Relaxed structures: Sb2STe2

The amount of Bi in Sb2STe2 was varied, by putting it in place of one Te atom (2-fold site) in cells of 30, 20 and 10 atoms. In each cell the atoms and the lattice relaxed.

Sb2STe2 (C2/m), relaxed in r2SCAN+D3(BJ) (VASP):
{"group": "C2/m", "cell": {"a": 15.286, "b": 4.124, "c": 9.746, "beta": 96.25}, "sites": [["S", "4i", 0.1538, 0.5, 0.9856], ["Sb", "4i", 0.0292, 0, 0.8113], ["Sb", "4i", 0.227, 0, 0.1665], ["Te", "4i", 0.0661, 0.5, 0.3442], ["Te", "4i", 0.1755, 0, 0.6519]]}

Bi substituting for Te (2-fold site) in Sb2STe2 (C2/m), 8.33% Bi, relaxed in r2SCAN+D3(BJ) (VASP):
30
Lattice="0.8891 0 -9.4994 7.6374 -6.2254 0.0738 -7.6374 -6.2254 -0.0738" pbc="T T T"
S -1.471 -6.225 -9.452
S -1.526 -10.422 -9.441
S -1.526 -2.029 -9.441
Sb -3.438 -6.225 -7.956
Sb 4.147 -8.298 -7.868
Sb 4.147 -4.153 -7.868
Sb 7.837 -6.225 -7.701
Sb 0.329 -8.276 -7.609
Sb 0.329 -4.174 -7.609
Te 1.517 -10.445 -6.227
Te -2.169 -8.318 -6.212
Te -2.169 -4.133 -6.212
Te 1.517 -2.006 -6.227
Te 5.366 -6.225 -6.105
Bi 1.572 -6.225 -5.816
Te -0.501 -6.225 -3.453
Te 3.054 -8.338 -3.352
Te -4.551 -6.225 -3.429
Te 3.054 -4.113 -3.352
Te -0.667 -10.404 -3.241
Te -0.667 -2.047 -3.241
Sb 0.682 -8.339 -1.778
Sb -6.962 -6.225 -1.82
Sb 0.682 -4.112 -1.778
Sb -3.282 -8.292 -1.669
Sb -3.282 -4.158 -1.669
Sb 4.343 -6.225 -1.54
S 2.341 -10.37 -0.152
S 2.341 -2.081 -0.152
S 2.29 -6.225 -0.123

Bi substituting for Te (2-fold site) in Sb2STe2 (C2/m), 8.33% Bi, relaxed in PBE+D3(BJ) (VASP) (doubtful: it relaxed to a cell whose proportions differ from the given one's by over 8%):
30
Lattice="0.8063 0 -8.8204 7.7227 -6.2118 0.1431 -7.7227 -6.2118 -0.1431" pbc="T T T"
S -1.648 -10.399 -8.814
S -1.582 -6.212 -8.807
S -1.648 -2.025 -8.814
Sb -3.606 -6.212 -7.275
Sb 0.113 -8.276 -7.223
Sb 7.755 -6.212 -7.179
Sb 0.113 -4.147 -7.223
Sb 4.093 -8.283 -7.117
Sb 4.093 -4.14 -7.117
Te 1.432 -10.406 -5.804
Te 1.432 -2.018 -5.804
Te -2.263 -8.298 -5.571
Te -2.263 -4.126 -5.571
Bi 1.491 -6.212 -5.522
Te 5.389 -6.212 -5.396
Te -4.611 -6.212 -3.442
Te 3.069 -8.326 -3.282
Te 3.069 -4.098 -3.282
Te -0.505 -6.212 -3.164
Te -0.669 -10.381 -3.018
Te -0.669 -2.043 -3.018
Sb -3.283 -8.277 -1.707
Sb -6.973 -6.212 -1.678
Sb -3.283 -4.147 -1.707
Sb 0.767 -8.329 -1.524
Sb 4.403 -6.212 -1.536
Sb 0.767 -4.094 -1.524
S 2.401 -10.354 -0.071
S 2.401 -2.07 -0.071
S 2.311 -6.212 -0.044

Bi substituting for Te (2-fold site) in Sb2STe2 (C2/m), 12.5% Bi, relaxed in r2SCAN+D3(BJ) (VASP):
20
Lattice="-7.951 2.1216 -0.1798 -0.0488 8.3088 0.046 0.805 -4.2047 -9.0379" pbc="T T T"
S -1.797 -2.086 -9.044
Sb -3.721 -2.175 -7.509
Sb -3.714 2.021 -7.489
Sb 0.061 -0.049 -7.343
Sb 0.05 4.173 -7.327
Te -6.583 4.18 -6.156
Bi -6.49 0.038 -5.854
Te -2.394 -0.036 -5.799
Te -2.378 4.086 -5.786
Te -4.832 2.139 -3.466
Te -4.829 6.255 -3.425
Te -0.535 6.188 -3.183
Te -0.651 2.053 -2.955
Sb -7.148 2.106 -1.778
Sb -3.478 4.222 -1.662
Sb -7.175 6.221 -1.743
Sb -3.511 8.385 -1.702
S -5.545 4.155 -0.212
S -5.474 8.354 -0.193
S -2.609 6.233 -0.053

Bi substituting for Te (2-fold site) in Sb2STe2 (C2/m), 12.5% Bi, relaxed in PBE+D3(BJ) (VASP):
20
Lattice="-7.7663 2.0793 -0.1746 -0.0073 8.2917 0.0166 0.775 -4.1618 -8.7583" pbc="T T T"
S -1.691 -2.084 -8.749
Sb -3.673 -2.122 -7.208
Sb 0.041 -0.044 -7.196
Sb -3.672 2.085 -7.233
Sb 0.057 4.157 -7.18
Te -6.381 4.125 -5.931
Bi -6.299 0.001 -5.681
Te -2.356 0.004 -5.524
Te -2.31 4.106 -5.509
Te -4.694 2.115 -3.444
Te -4.667 6.189 -3.43
Te -0.544 6.211 -3.14
Te -0.669 2.09 -2.969
Sb -6.99 2.107 -1.682
Sb -3.311 4.146 -1.661
Sb -6.991 6.203 -1.664
Sb -3.344 8.3 -1.731
S -5.439 4.127 -0.189
S -5.368 8.318 -0.226
S -2.461 6.218 -0.059

Bi substituting for Te (2-fold site) in Sb2STe2 (C2/m), 25% Bi, relaxed in r2SCAN+D3(BJ) (VASP):
10
Lattice="0 -4.1931 0 -7.9686 -2.0965 -0.2839 0.686 0 -8.8106" pbc="T T T"
Sb -3.811 -2.097 -7.354
Sb 0.001 -4.193 -7.147
Bi -6.61 -4.193 -5.85
Te -2.489 -4.193 -5.69
Te -4.844 -2.097 -3.5
Te -0.52 -2.097 -3.112
Sb -3.502 -4.193 -1.759
Sb -7.153 -2.097 -1.793
S -5.559 -4.193 -0.294
S -2.612 -2.097 -0.162

Bi substituting for Te (2-fold site) in Sb2STe2 (C2/m), 25% Bi, relaxed in PBE+D3(BJ) (VASP):
10
Lattice="0 -4.1881 0 -7.9066 -2.094 -0.2693 0.6862 0 -8.511" pbc="T T T"
Sb -0.06 -4.188 -7.006
Sb -3.801 -2.094 -7.033
Bi -6.541 -4.188 -5.703
Te -2.452 -4.188 -5.376
Te -4.799 -2.094 -3.453
Te -0.55 -2.094 -3.018
Sb -3.426 -4.188 -1.741
Sb -7.082 -2.094 -1.672
S -5.529 -4.188 -0.25
S -2.55 -2.094 -0.138
